Computed properties of RuAl5 (R-3c)

RuAl5 was derived from MoAl5 (R-3c) by replacing Mo by Ru.

How was it computed?
We optimised the atoms and lattice with plane-wave PBE in VASP, keeping the symmetry. For comparison we relaxed it with the machine-learned potential PET-OMat-S.

Computing times, on virtual CPUs of a shared server
Method | k-points | One run
PBE (VASP) | 7×7×7 | not given
r2SCAN (GPAW) | 7×7×7 | 18 min on 8 CPUs
PET-OMat-S | n/a | under 1 s on 1 CPU
One run is the wall time to compute the 12-atom cell from scratch, at fixed geometry with those k-points, plus any analysis of its bands, orbitals and charges, which differs between methods.

The density of states is a broadened average over interpolated bands, and can be 20% or more from the value at the Fermi level itself.

Where are the atoms?
The crystal is trigonal (R-3c). Its primitive cell in POSCAR format:
RuAl5
1.0
4.7599 0 0
-2.3799 -4.1222 0
0 2.7481 -9.1702
Al Ru
10 2
Direct
0.6653 0.3305 0.9958
0.5934 0.8434 0.75
0.4066 0.1566 0.25
0.8347 0.6695 0.5042
0.0934 0.5 0.25
0.3347 0.6695 0.0042
0.9066 0.5 0.75
0.1653 0.3305 0.4958
0.75 0.8434 0.25
0.25 0.1566 0.75
0.5 0 0.5
0 0 0

What is known of its stability?
At 0 K, PET-OMat-S finds no imaginary vibration in a supercell of 48 atoms.

What does the calculation predict?
Method | Formation energy (eV/atom) | Volume per atom (Å³) | Bulk modulus (GPa) | Density of states within 0.4 eV of E_F (states/eV per atom)
PBE | −0.248 | 14.99 | n/a | 0.45
PET-OMat-S | −0.277 | 15.05 | 110 | n/a

It has no band gap in PBE.